Relaxed structures: Cu2CdSnSSe3

A uniaxial stress strained Cu2CdSnSSe3 along [010]. Positive strain is tensile. Indices refer to the conventional cell of the ordered crystal (Cm). On the tetragonal axes of the simpler crystal in which S and Se aren't told apart, [010] is of the type <110>. The atoms and the rest of the lattice relaxed, so that the only stress is the imposed one.

Cu2CdSnSSe3 (Cm), relaxed in LDA (GPAW):
{"group": "Cm", "cell": {"a": 8.007, "b": 8.018, "c": 6.849, "beta": 125.47}, "sites": [["Cd", "2a", 0.0142, 0.5, 0.5201], ["Cu", "4b", 0.0001, 0.2363, 0.9992], ["S", "2a", 0.3985, 0.5, 0.7889], ["Se", "2a", 0.3932, 0, 0.8002], ["Se", "4b", 0.3628, 0.2519, 0.2267], ["Sn", "2a", 0.001, 0, 0.5137]]}

Cu2CdSnSSe3 (Cm), relaxed in optPBE-vdW (VASP):
{"group": "Cm", "cell": {"a": 8.306, "b": 8.33, "c": 7.081, "beta": 125.58}, "sites": [["Cd", "2a", 0.0125, 0.5, 0.5196], ["Cu", "4b", 0.0005, 0.2349, 0.9988], ["S", "2a", 0.3987, 0.5, 0.7855], ["Se", "2a", 0.3904, 0, 0.7993], ["Se", "4b", 0.3643, 0.2541, 0.2293], ["Sn", "2a", 0.0015, 0, 0.5139]]}

Cu2CdSnSSe3 (Cm), relaxed in r2SCAN+rVV10 (our DFT code):
{"group": "Cm", "cell": {"a": 8.134, "b": 8.145, "c": 6.927, "beta": 125.63}, "sites": [["Cd", "2a", 0.014, 0.5, 0.5201], ["Cu", "4b", 0.4997, 0.2643, 0.9986], ["S", "2a", 0.3999, 0.5, 0.7863], ["Se", "2a", 0.3899, 0, 0.7982], ["Se", "4b", 0.3639, 0.2544, 0.2294], ["Sn", "2a", 0.0017, 0, 0.514]]}

Cu2CdSnSSe3 (Cm), relaxed in HISS (our DFT code):
{"group": "Cm", "cell": {"a": 8.163, "b": 8.199, "c": 6.954, "beta": 125.61}, "sites": [["Cd", "2a", 0.0137, 0.5, 0.5196], ["Cu", "4b", 0.4998, 0.264, 0.9994], ["S", "2a", 0.3979, 0.5, 0.7758], ["Se", "2a", 0.3829, 0, 0.7895], ["Se", "4b", 0.3684, 0.257, 0.2388], ["Sn", "2a", 0.0019, 0, 0.5132]]}

Cu2CdSnSSe3 (Cm), +1% uniaxial strain along [010], relaxed in r2SCAN (our DFT code):
{"group": "Cm", "cell": {"a": 8.176, "b": 8.265, "c": 6.933, "beta": 125.81}, "sites": [["Cd", "2a", 0.0131, 0.5, 0.5186], ["Cu", "4b", 0.4992, 0.2645, 0.9975], ["S", "2a", 0.4004, 0.5, 0.7868], ["Se", "2a", 0.3899, 0, 0.7987], ["Se", "4b", 0.3646, 0.2552, 0.2308], ["Sn", "2a", 0.0017, 0, 0.5139]]}

Cu2CdSnSSe3 (Cm), +1% uniaxial strain along [010], relaxed in PBEsol (our DFT code):
{"group": "Cm", "cell": {"a": 8.104, "b": 8.194, "c": 6.888, "beta": 125.74}, "sites": [["Cd", "2a", 0.0132, 0.5, 0.5192], ["Cu", "4b", 0.4996, 0.2643, 0.9977], ["S", "2a", 0.3998, 0.5, 0.7903], ["Se", "2a", 0.3935, 0, 0.8026], ["Se", "4b", 0.363, 0.2529, 0.2269], ["Sn", "2a", 0.0011, 0, 0.5134]]}

Cu2CdSnSSe3 (Cm), +1% uniaxial strain along [010], relaxed in LDA (GPAW):
{"group": "Cm", "cell": {"a": 8.008, "b": 8.099, "c": 6.818, "beta": 125.67}, "sites": [["Cd", "2a", 0.0132, 0.5, 0.519], ["Cu", "4b", 0.4996, 0.2638, 0.9978], ["S", "2a", 0.3989, 0.5, 0.7901], ["Se", "2a", 0.394, 0, 0.802], ["Se", "4b", 0.3633, 0.2522, 0.2273], ["Sn", "2a", 0.0008, 0, 0.5133]]}

Cu2CdSnSSe3 (Cm), +1% uniaxial strain along [010], relaxed in r2SCAN+rVV10 (our DFT code):
{"group": "Cm", "cell": {"a": 8.136, "b": 8.227, "c": 6.896, "beta": 125.83}, "sites": [["Cd", "2a", 0.0132, 0.5, 0.5189], ["Cu", "4b", 0.4991, 0.2644, 0.9972], ["S", "2a", 0.4004, 0.5, 0.7876], ["Se", "2a", 0.3908, 0, 0.7999], ["Se", "4b", 0.3642, 0.2548, 0.23], ["Sn", "2a", 0.0017, 0, 0.5138]]}

Cu2CdSnSSe3 (Cm), +1% uniaxial strain along [010], relaxed in HSE06 (our DFT code):
{"group": "Cm", "cell": {"a": 8.201, "b": 8.316, "c": 6.958, "beta": 125.79}, "sites": [["Cd", "2a", 0.0127, 0.5, 0.5186], ["Cu", "4b", 0.4995, 0.2642, 0.9983], ["S", "2a", 0.3987, 0.5, 0.7794], ["Se", "2a", 0.3854, 0, 0.7936], ["Se", "4b", 0.3677, 0.2568, 0.2368], ["Sn", "2a", 0.0016, 0, 0.5128]]}

Cu2CdSnSSe3 (Cm), +1% uniaxial strain along [010], relaxed in HISS (our DFT code):
{"group": "Cm", "cell": {"a": 8.163, "b": 8.281, "c": 6.926, "beta": 125.79}, "sites": [["Cd", "2a", 0.0127, 0.5, 0.5184], ["Cu", "4b", 0.4994, 0.2641, 0.9982], ["S", "2a", 0.3981, 0.5, 0.7767], ["Se", "2a", 0.3836, 0, 0.7911], ["Se", "4b", 0.3689, 0.2575, 0.2395], ["Sn", "2a", 0.0017, 0, 0.5129]]}

Cu2CdSnSSe3 (Cm), +2% uniaxial strain along [010], relaxed in r2SCAN (our DFT code):
{"group": "Cm", "cell": {"a": 8.178, "b": 8.346, "c": 6.903, "beta": 126.01}, "sites": [["Cd", "2a", 0.0124, 0.5, 0.5174], ["Cu", "4b", 0.4987, 0.2646, 0.9964], ["S", "2a", 0.401, 0.5, 0.7879], ["Se", "2a", 0.3907, 0, 0.8002], ["Se", "4b", 0.3649, 0.2556, 0.2313], ["Sn", "2a", 0.0016, 0, 0.5135]]}

Cu2CdSnSSe3 (Cm), +2% uniaxial strain along [010], relaxed in PBEsol (our DFT code):
{"group": "Cm", "cell": {"a": 8.106, "b": 8.275, "c": 6.857, "beta": 125.94}, "sites": [["Cd", "2a", 0.0124, 0.5, 0.5181], ["Cu", "4b", 0.499, 0.2644, 0.9965], ["S", "2a", 0.4004, 0.5, 0.7914], ["Se", "2a", 0.3943, 0, 0.8043], ["Se", "4b", 0.3634, 0.2532, 0.2274], ["Sn", "2a", 0.0009, 0, 0.5129]]}

Cu2CdSnSSe3 (Cm), +2% uniaxial strain along [010], relaxed in LDA (GPAW):
{"group": "Cm", "cell": {"a": 8.011, "b": 8.179, "c": 6.787, "beta": 125.88}, "sites": [["Cd", "2a", 0.0126, 0.5, 0.5179], ["Cu", "4b", 0.499, 0.2639, 0.9965], ["S", "2a", 0.3996, 0.5, 0.7914], ["Se", "2a", 0.3948, 0, 0.8037], ["Se", "4b", 0.3636, 0.2524, 0.2278], ["Sn", "2a", 0.0007, 0, 0.5129]]}

Cu2CdSnSSe3 (Cm), +2% uniaxial strain along [010], relaxed in r2SCAN+rVV10 (our DFT code):
{"group": "Cm", "cell": {"a": 8.14, "b": 8.309, "c": 6.865, "beta": 126.05}, "sites": [["Cd", "2a", 0.0124, 0.5, 0.5177], ["Cu", "4b", 0.4985, 0.2645, 0.996], ["S", "2a", 0.401, 0.5, 0.7887], ["Se", "2a", 0.3916, 0, 0.8016], ["Se", "4b", 0.3646, 0.2551, 0.2306], ["Sn", "2a", 0.0016, 0, 0.5134]]}

Cu2CdSnSSe3 (Cm), +2% uniaxial strain along [010], relaxed in HSE06 (our DFT code):
{"group": "Cm", "cell": {"a": 8.203, "b": 8.398, "c": 6.927, "beta": 125.98}, "sites": [["Cd", "2a", 0.0122, 0.5, 0.5176], ["Cu", "4b", 0.4988, 0.2643, 0.9972], ["S", "2a", 0.3994, 0.5, 0.7804], ["Se", "2a", 0.3861, 0, 0.795], ["Se", "4b", 0.3679, 0.2572, 0.2375], ["Sn", "2a", 0.0016, 0, 0.5124]]}

Cu2CdSnSSe3 (Cm), +2% uniaxial strain along [010], relaxed in HISS (our DFT code):
{"group": "Cm", "cell": {"a": 8.166, "b": 8.362, "c": 6.896, "beta": 125.98}, "sites": [["Cd", "2a", 0.0123, 0.5, 0.5173], ["Cu", "4b", 0.4987, 0.2641, 0.9971], ["S", "2a", 0.3987, 0.5, 0.7778], ["Se", "2a", 0.3844, 0, 0.7924], ["Se", "4b", 0.3691, 0.2579, 0.2401], ["Sn", "2a", 0.0017, 0, 0.5126]]}

Cu2CdSnSSe3 (Cm), +3% uniaxial strain along [010], relaxed in r2SCAN (our DFT code):
{"group": "Cm", "cell": {"a": 8.181, "b": 8.428, "c": 6.874, "beta": 126.22}, "sites": [["Cd", "2a", 0.0116, 0.5, 0.5164], ["Cu", "4b", 0.4983, 0.2648, 0.9955], ["S", "2a", 0.4014, 0.5, 0.7889], ["Se", "2a", 0.3914, 0, 0.8017], ["Se", "4b", 0.3652, 0.2558, 0.2317], ["Sn", "2a", 0.0014, 0, 0.513]]}

Cu2CdSnSSe3 (Cm), +3% uniaxial strain along [010], relaxed in PBEsol (our DFT code):
{"group": "Cm", "cell": {"a": 8.109, "b": 8.356, "c": 6.826, "beta": 126.15}, "sites": [["Cd", "2a", 0.0117, 0.5, 0.5171], ["Cu", "4b", 0.4986, 0.2646, 0.9954], ["S", "2a", 0.401, 0.5, 0.7925], ["Se", "2a", 0.395, 0, 0.806], ["Se", "4b", 0.3636, 0.2534, 0.2279], ["Sn", "2a", 0.0007, 0, 0.5124]]}

Cu2CdSnSSe3 (Cm), +3% uniaxial strain along [010], relaxed in LDA (GPAW):
{"group": "Cm", "cell": {"a": 8.013, "b": 8.259, "c": 6.756, "beta": 126.09}, "sites": [["Cd", "2a", 0.0119, 0.5, 0.517], ["Cu", "4b", 0.4985, 0.2641, 0.9954], ["S", "2a", 0.4002, 0.5, 0.7925], ["Se", "2a", 0.3956, 0, 0.8054], ["Se", "4b", 0.3639, 0.2527, 0.2283], ["Sn", "2a", 0.0005, 0, 0.5123]]}

Cu2CdSnSSe3 (Cm), +3% uniaxial strain along [010], relaxed in optPBE-vdW (VASP):
{"group": "Cm", "cell": {"a": 8.315, "b": 8.579, "c": 6.99, "beta": 126.2}, "sites": [["Cd", "2a", 0.0102, 0.5, 0.5162], ["Cu", "4b", 0.4989, 0.2658, 0.9956], ["S", "2a", 0.4004, 0.5, 0.7886], ["Se", "2a", 0.3928, 0, 0.8042], ["Se", "4b", 0.3652, 0.255, 0.2307], ["Sn", "2a", 0.0014, 0, 0.5128]]}

Cu2CdSnSSe3 (Cm), +3% uniaxial strain along [010], relaxed in r2SCAN+rVV10 (our DFT code):
{"group": "Cm", "cell": {"a": 8.145, "b": 8.39, "c": 6.833, "beta": 126.28}, "sites": [["Cd", "2a", 0.0116, 0.5, 0.5165], ["Cu", "4b", 0.498, 0.2646, 0.9949], ["S", "2a", 0.4015, 0.5, 0.7898], ["Se", "2a", 0.3924, 0, 0.8032], ["Se", "4b", 0.3649, 0.2554, 0.2311], ["Sn", "2a", 0.0014, 0, 0.513]]}

Cu2CdSnSSe3 (Cm), +3% uniaxial strain along [010], relaxed in HSE06 (our DFT code):
{"group": "Cm", "cell": {"a": 8.209, "b": 8.48, "c": 6.896, "beta": 126.18}, "sites": [["Cd", "2a", 0.0117, 0.5, 0.5166], ["Cu", "4b", 0.4982, 0.2645, 0.9962], ["S", "2a", 0.3999, 0.5, 0.7813], ["Se", "2a", 0.3869, 0, 0.7963], ["Se", "4b", 0.3681, 0.2577, 0.238], ["Sn", "2a", 0.0017, 0, 0.512]]}

Cu2CdSnSSe3 (Cm), +3% uniaxial strain along [010], relaxed in HISS (our DFT code):
{"group": "Cm", "cell": {"a": 8.17, "b": 8.444, "c": 6.866, "beta": 126.17}, "sites": [["Cd", "2a", 0.0117, 0.5, 0.5163], ["Cu", "4b", 0.4982, 0.2643, 0.9961], ["S", "2a", 0.3992, 0.5, 0.7787], ["Se", "2a", 0.3851, 0, 0.7938], ["Se", "4b", 0.3694, 0.2583, 0.2407], ["Sn", "2a", 0.0017, 0, 0.5121]]}

Cu2CdSnSSe3 (Cm), +3% uniaxial strain along [010], other dimensions held, relaxed in r2SCAN (our DFT code):
{"group": "Cm", "cell": {"a": 8.174, "b": 8.428, "c": 6.964, "beta": 125.61}, "sites": [["Cd", "2a", 0.0115, 0.5, 0.5161], ["Cu", "4b", 0.4986, 0.2653, 0.9961], ["S", "2a", 0.4009, 0.5, 0.7877], ["Se", "2a", 0.3903, 0, 0.7997], ["Se", "4b", 0.3658, 0.256, 0.233], ["Sn", "2a", 0.0014, 0, 0.513]]}

Cu2CdSnSSe3 (Cm), +3% uniaxial strain along [010], other dimensions held, relaxed in PBEsol (our DFT code):
{"group": "Cm", "cell": {"a": 8.103, "b": 8.356, "c": 6.918, "beta": 125.54}, "sites": [["Cd", "2a", 0.0118, 0.5, 0.5167], ["Cu", "4b", 0.4986, 0.2649, 0.9958], ["S", "2a", 0.4007, 0.5, 0.7916], ["Se", "2a", 0.3941, 0, 0.8039], ["Se", "4b", 0.3641, 0.2536, 0.2291], ["Sn", "2a", 0.0009, 0, 0.5126]]}

Cu2CdSnSSe3 (Cm), +3% uniaxial strain along [010], other dimensions held, relaxed in LDA (GPAW):
{"group": "Cm", "cell": {"a": 8.007, "b": 8.259, "c": 6.848, "beta": 125.48}, "sites": [["Cd", "2a", 0.0119, 0.5, 0.5165], ["Cu", "4b", 0.4986, 0.2643, 0.9958], ["S", "2a", 0.3999, 0.5, 0.7916], ["Se", "2a", 0.3947, 0, 0.8035], ["Se", "4b", 0.3643, 0.2529, 0.2294], ["Sn", "2a", 0.0006, 0, 0.5125]]}

Cu2CdSnSSe3 (Cm), +3% uniaxial strain along [010], other dimensions held, relaxed in r2SCAN+rVV10 (our DFT code):
{"group": "Cm", "cell": {"a": 8.133, "b": 8.39, "c": 6.927, "beta": 125.62}, "sites": [["Cd", "2a", 0.0115, 0.5, 0.5162], ["Cu", "4b", 0.4983, 0.265, 0.9955], ["S", "2a", 0.401, 0.5, 0.7887], ["Se", "2a", 0.3913, 0, 0.8011], ["Se", "4b", 0.3655, 0.2555, 0.2324], ["Sn", "2a", 0.0014, 0, 0.5129]]}

Cu2CdSnSSe3 (Cm), +3% uniaxial strain along [010], other dimensions held, relaxed in HSE06 (our DFT code):
{"group": "Cm", "cell": {"a": 8.199, "b": 8.48, "c": 6.987, "beta": 125.6}, "sites": [["Cd", "2a", 0.0113, 0.5, 0.5158], ["Cu", "4b", 0.4981, 0.2648, 0.9959], ["S", "2a", 0.3992, 0.5, 0.7798], ["Se", "2a", 0.3857, 0, 0.7942], ["Se", "4b", 0.3692, 0.2583, 0.2402], ["Sn", "2a", 0.0019, 0, 0.5127]]}

Cu2CdSnSSe3 (Cm), +3% uniaxial strain along [010], other dimensions held, relaxed in HISS (our DFT code):
{"group": "Cm", "cell": {"a": 8.162, "b": 8.444, "c": 6.955, "beta": 125.6}, "sites": [["Cd", "2a", 0.0116, 0.5, 0.5159], ["Cu", "4b", 0.4981, 0.2646, 0.9962], ["S", "2a", 0.3986, 0.5, 0.777], ["Se", "2a", 0.384, 0, 0.7915], ["Se", "4b", 0.3703, 0.2587, 0.2427], ["Sn", "2a", 0.0019, 0, 0.5124]]}
